Relaxed structures: Pb2Cd6Se5Te3

One point defect at a time was put into Pb2Cd6Se5Te3: Se vacancy (site 2 of 5); Cd-on-Te antisite (site 3 of 3); Se-on-Pb antisite (next to 4 Se and 1 Te). The perfect cell has 32 atoms. Its lattice was held, and the atoms relaxed.

Pb2Cd6Se5Te3 (P1), relaxed in r2SCAN:
32
Lattice="-8.1633 2.233 0.4273 0 8.9321 0 -0.2781 -2.233 -14.4587" pbc="T T T"
Se -3.847 0 -14.158
Se -3.847 4.466 -14.158
Cd -5.095 2.233 -13.332
Cd -5.095 6.699 -13.332
Cd -1.411 0 -13.062
Cd -1.411 4.466 -13.062
Se -1.079 2.233 -11.608
Se -1.079 6.699 -11.608
Se -5.485 2.233 -10.736
Se -5.485 6.699 -10.736
Cd -6.796 4.466 -10.052
Cd -6.796 8.932 -10.052
Cd -3.005 2.234 -9.731
Cd -3.005 6.7 -9.731
Te -2.731 0.001 -8.046
Te -2.731 4.467 -8.046
Te -6.886 4.465 -7.223
Te -6.886 8.931 -7.223
Cd -0.192 -0.001 -6.906
Cd -0.192 4.465 -6.906
Cd -4.429 4.467 -5.769
Cd -4.429 8.934 -5.769
Se -4.403 2.234 -4.309
Se -4.403 6.7 -4.309
Te -0.572 -0.001 -4.074
Te -0.572 4.465 -4.074
Pb -2.089 2.233 -2.664
Pb -2.089 6.699 -2.664
Pb -6.351 2.232 -1.711
Pb -6.351 6.698 -1.711
Se -7.289 4.465 -0.059
Se -7.289 8.931 -0.059

Pb2Cd6Se5Te3 (P1), relaxed in PBEsol:
32
Lattice="-8.0644 2.2152 0.433 0 8.8608 0 -0.2552 -2.2152 -14.2796" pbc="T T T"
Se -3.801 0 -14.018
Se -3.801 4.43 -14.018
Cd -5.041 2.215 -13.186
Cd -5.041 6.645 -13.186
Cd -1.397 0 -12.897
Cd -1.397 4.431 -12.897
Se -1.061 2.216 -11.461
Se -1.061 6.646 -11.461
Se -5.409 2.215 -10.607
Se -5.409 6.646 -10.607
Cd -6.697 4.43 -9.919
Cd -6.697 8.861 -9.919
Cd -2.96 2.216 -9.596
Cd -2.96 6.647 -9.596
Te -2.688 0.001 -7.932
Te -2.688 4.431 -7.932
Te -6.761 4.429 -7.119
Te -6.761 8.859 -7.119
Cd -0.159 -0.002 -6.836
Cd -0.159 4.429 -6.836
Cd -4.335 4.431 -5.655
Cd -4.335 8.862 -5.655
Se -4.35 2.216 -4.214
Se -4.35 6.647 -4.214
Te -0.566 0 -4.041
Te -0.566 4.43 -4.041
Pb -2.017 2.215 -2.587
Pb -2.017 6.646 -2.587
Pb -6.262 2.215 -1.694
Pb -6.262 6.645 -1.694
Se -7.238 4.43 -0.066
Se -7.238 8.861 -0.066

A neutral Se vacancy (site 2 of 5) in Pb2Cd6Se5Te3 (P1), 32-atom cell, relaxed in r2SCAN:
31
Lattice="-8.1633 2.233 0.4273 0 8.9321 0 -0.2781 -2.233 -14.4587" pbc="T T T"
Se -3.776 0.003 -14.187
Cd -4.533 2.61 -13.418
Cd -2.115 4.144 -13.193
Cd -5.51 7.315 -13.113
Cd -1.298 -0.126 -13.034
Se -1.122 6.453 -11.765
Se -1.052 2.099 -11.586
Se -5.447 2.121 -10.871
Se -5.466 6.603 -10.652
Cd -6.783 4.291 -10.066
Cd -6.869 8.872 -10.095
Cd -2.9 6.628 -9.788
Cd -3.013 2.105 -9.747
Te -2.707 4.379 -8.077
Te -2.721 -0.101 -8.036
Te -6.885 8.958 -7.251
Te -6.879 4.465 -7.214
Cd -0.198 0.013 -6.874
Cd -0.18 4.488 -6.906
Cd -4.402 4.423 -5.806
Cd -4.426 8.897 -5.773
Se -4.367 2.21 -4.306
Se -4.386 6.652 -4.33
Te -0.592 0.029 -4.023
Te -0.507 4.602 -4.01
Pb -2.067 2.31 -2.651
Pb -2.128 6.753 -2.647
Pb -6.329 2.301 -1.669
Pb -6.322 6.855 -1.603
Se -7.031 4.591 0.02
Se -7.443 9.036 -0.005

A neutral Se vacancy (site 2 of 5) in Pb2Cd6Se5Te3 (P1), 32-atom cell, relaxed in PBEsol:
31
Lattice="-8.0644 2.2152 0.433 0 8.8608 0 -0.2552 -2.2152 -14.2796" pbc="T T T"
Se -3.73 0.008 -14.041
Cd -4.482 2.587 -13.293
Cd -2.051 4.092 -13.094
Cd -1.281 -0.129 -12.872
Cd -5.457 7.268 -12.949
Se -1.102 6.39 -11.638
Se -1.043 2.09 -11.451
Se -5.373 2.118 -10.758
Se -5.389 6.554 -10.505
Cd -6.771 8.811 -9.975
Cd -6.693 4.26 -9.933
Cd -2.843 6.581 -9.663
Cd -2.977 2.098 -9.617
Te -2.67 4.352 -7.964
Te -2.688 -0.095 -7.926
Te -6.768 8.896 -7.154
Te -6.767 4.438 -7.11
Cd -0.176 0.018 -6.803
Cd -0.155 4.464 -6.826
Cd -4.322 4.389 -5.692
Cd -4.346 8.821 -5.657
Se -4.307 2.193 -4.206
Se -4.355 6.595 -4.22
Te -0.58 0.013 -3.988
Te -0.492 4.562 -3.97
Pb -1.982 2.283 -2.577
Pb -2.067 6.689 -2.558
Pb -6.232 2.262 -1.653
Pb -6.219 6.803 -1.573
Se -6.954 4.542 0.018
Se -7.41 8.958 0.006

A neutral Cd-on-Te antisite (site 3 of 3) in Pb2Cd6Se5Te3 (P1), 32-atom cell, relaxed in r2SCAN:
32
Lattice="-8.1633 2.233 0.4273 0 8.9321 0 -0.2781 -2.233 -14.4587" pbc="T T T"
Se -3.99 0.158 -14.234
Se -3.969 4.689 -14.134
Cd -5.16 2.406 -13.359
Cd -5.213 6.897 -13.215
Cd -1.567 0.161 -13.096
Cd -1.528 4.56 -13.045
Se -1.319 6.84 -11.668
Se -1.139 2.335 -11.58
Se -5.491 2.465 -10.765
Se -5.722 6.998 -10.599
Cd -7.106 0.398 -9.95
Cd -6.839 4.645 -9.959
Cd -3.048 2.472 -9.685
Cd -3.197 6.75 -9.724
Te -2.992 0.103 -8.027
Te -2.424 4.634 -7.982
Cd -8.215 1.725 -7.736
Cd -6.054 8.57 -7.2
Te -6.918 4.225 -7.149
Cd -7.889 6.747 -6.304
Cd -4.314 4.275 -5.887
Cd -3.555 8.685 -5.236
Te -0.686 -0.355 -4.27
Se -4.434 2.074 -4.297
Se -4.392 6.404 -4.208
Te -0.616 4.186 -4.031
Pb -2.103 1.935 -2.644
Pb -2.045 6.44 -2.549
Pb -6.542 2.266 -1.737
Pb -6.408 6.744 -1.681
Se -7.388 4.53 -0.053
Se -7.381 9.019 -0.019

A neutral Cd-on-Te antisite (site 3 of 3) in Pb2Cd6Se5Te3 (P1), 32-atom cell, relaxed in PBEsol:
32
Lattice="-8.0644 2.2152 0.433 0 8.8608 0 -0.2552 -2.2152 -14.2796" pbc="T T T"
Se -3.917 4.614 -13.986
Cd -5.101 2.344 -13.207
Cd -5.154 6.815 -13.073
Cd -1.537 0.124 -12.93
Cd -1.506 4.505 -12.873
Se -1.274 6.763 -11.495
Se -1.116 2.292 -11.439
Se -5.427 2.418 -10.623
Se -5.653 6.933 -10.473
Cd -7 0.386 -9.758
Cd -6.744 4.594 -9.822
Cd -3.001 2.422 -9.557
Cd -3.16 6.683 -9.602
Te -2.93 0.083 -7.921
Te -2.407 4.585 -7.878
Cd -8.077 1.664 -7.487
Te -6.829 4.207 -7.035
Cd -5.907 8.46 -7.044
Cd -7.832 6.701 -6.23
Cd -4.257 4.307 -5.777
Cd -3.463 8.692 -5.144
Te -0.592 -0.303 -4.359
Se -4.38 2.118 -4.211
Se -4.368 6.437 -4.143
Te -0.66 4.23 -3.974
Pb -2.01 1.918 -2.607
Pb -1.984 6.524 -2.523
Pb -6.422 2.224 -1.744
Pb -6.323 6.675 -1.659
Se -7.33 4.452 -0.074
Se -7.326 8.925 -0.037
Se -3.671 2.336 0.173

A neutral Cd-on-Te antisite (site 3 of 3) in Pb2Cd6Se5Te3 (P1), 32-atom cell, relaxed in HSE06:
32
Lattice="-8.1735 2.238 0.4296 0 8.952 0 -0.2751 -2.238 -14.4729" pbc="T T T"
Se -3.994 0.132 -14.225
Se -3.973 4.665 -14.158
Cd -5.163 2.388 -13.369
Cd -5.21 6.878 -13.233
Cd -1.565 0.138 -13.096
Cd -1.532 4.541 -13.065
Se -1.316 6.824 -11.692
Se -1.139 2.322 -11.589
Se -5.493 2.455 -10.779
Se -5.706 6.986 -10.617
Cd -7.098 0.37 -9.991
Cd -6.837 4.641 -9.98
Cd -3.053 2.432 -9.692
Cd -3.179 6.755 -9.739
Te -2.969 0.076 -8.035
Te -2.48 4.615 -7.997
Cd -8.216 1.734 -7.797
Te -6.92 4.223 -7.168
Cd -6.102 8.492 -7.176
Cd -8.011 6.679 -6.33
Cd -4.339 4.342 -5.863
Cd -3.515 8.802 -5.237
Se -4.411 2.146 -4.275
Te -0.681 -0.256 -4.223
Se -4.377 6.511 -4.234
Te -0.612 4.276 -4.021
Pb -2.085 2.029 -2.626
Pb -2.051 6.529 -2.565
Pb -6.545 2.263 -1.702
Pb -6.41 6.75 -1.679
Se -7.396 4.531 -0.058
Se -7.384 9.009 -0.025

A neutral Se-on-Pb antisite (next to 4 Se and 1 Te) in Pb2Cd6Se5Te3 (P1), 32-atom cell, relaxed in r2SCAN:
32
Lattice="-8.1633 2.233 0.4273 0 8.9321 0 -0.2781 -2.233 -14.4587" pbc="T T T"
Se -3.909 0.017 -14.184
Se -3.815 4.506 -14.205
Cd -5.199 2.336 -13.457
Cd -5.15 6.666 -13.442
Cd -1.418 0.004 -13.075
Cd -1.448 4.565 -12.932
Se -1.149 2.252 -11.573
Se -1.159 6.786 -11.478
Se -5.474 2.241 -10.813
Se -5.557 6.703 -10.794
Cd -6.843 4.434 -10.126
Cd -6.816 8.977 -10.082
Cd -3.04 2.233 -9.695
Cd -3.129 6.723 -9.669
Te -2.713 4.473 -7.995
Te -2.831 0.009 -7.95
Te -6.929 4.32 -7.271
Te -6.924 8.982 -7.219
Cd -0.32 -0.048 -6.747
Cd -8.257 6.642 -6.61
Cd -4.507 4.323 -5.814
Cd -4.529 9.083 -5.677
Se -4.267 6.639 -4.408
Se -4.406 2.285 -4.162
Te -0.106 4.369 -4.134
Te -0.782 -0.049 -3.893
Se -5.901 6.245 -2.715
Pb -2.031 2.351 -2.52
Pb -1.532 6.459 -2.219
Pb -6.477 2.411 -1.539
Se -7.412 4.673 -0.063
Se -7.454 9.071 0.011

A neutral Se-on-Pb antisite (next to 4 Se and 1 Te) in Pb2Cd6Se5Te3 (P1), 32-atom cell, relaxed in PBEsol:
32
Lattice="-8.0644 2.2152 0.433 0 8.8608 0 -0.2552 -2.2152 -14.2796" pbc="T T T"
Se -3.776 4.478 -14.077
Se -3.862 0.026 -14.02
Cd -5.122 2.322 -13.297
Cd -5.101 6.617 -13.289
Cd -1.396 0.053 -12.918
Cd -1.411 4.551 -12.825
Se -1.128 2.273 -11.433
Se -1.122 6.752 -11.369
Se -5.4 2.229 -10.679
Se -5.46 6.653 -10.661
Cd -6.741 4.414 -9.992
Cd -6.711 8.901 -9.943
Cd -2.994 2.233 -9.554
Cd -3.05 6.679 -9.549
Te -2.659 4.453 -7.874
Te -2.78 0.016 -7.842
Te -6.794 4.276 -7.169
Te -6.787 8.883 -7.108
Cd -0.271 -0.064 -6.693
Cd -8.125 6.568 -6.5
Cd -4.412 4.312 -5.688
Cd -4.421 8.969 -5.549
Se -4.196 6.569 -4.241
Se -4.379 2.258 -4.075
Te -0.127 4.279 -4.066
Te -0.789 -0.069 -3.887
Pb -1.997 2.301 -2.454
Se -5.872 6.101 -2.547
Pb -1.577 6.389 -2.243
Pb -6.397 2.421 -1.558
Se -7.331 4.714 -0.1
Se -7.361 9.001 -0.027

A neutral Se-on-Pb antisite (next to 4 Se and 1 Te) in Pb2Cd6Se5Te3 (P1), 32-atom cell, relaxed in HSE06:
32
Lattice="-8.1735 2.238 0.4296 0 8.952 0 -0.2751 -2.238 -14.4729" pbc="T T T"
Se -3.907 0.011 -14.203
Se -3.816 4.507 -14.207
Cd -5.197 2.332 -13.458
Cd -5.132 6.679 -13.445
Cd -1.411 -0.01 -13.086
Cd -1.45 4.563 -12.941
Se -1.144 2.246 -11.581
Se -1.157 6.788 -11.487
Se -5.479 2.246 -10.811
Se -5.557 6.716 -10.798
Cd -6.847 4.444 -10.127
Cd -6.82 8.995 -10.091
Cd -3.037 2.236 -9.7
Cd -3.125 6.732 -9.672
Te -2.839 0.007 -7.96
Te -2.718 4.479 -8
Te -6.954 4.345 -7.27
Te -6.945 9.01 -7.227
Cd -0.325 -0.039 -6.766
Cd -8.274 6.672 -6.602
Cd -4.525 4.331 -5.829
Cd -4.547 9.116 -5.699
Se -4.309 6.662 -4.43
Se -4.388 2.293 -4.179
Te -0.103 4.395 -4.125
Te -0.763 -0.041 -3.901
Se -5.916 6.298 -2.732
Pb -2.02 2.343 -2.539
Pb -1.517 6.504 -2.223
Pb -6.485 2.398 -1.527
Se -7.415 4.644 -0.06
Se -7.466 9.09 0.013
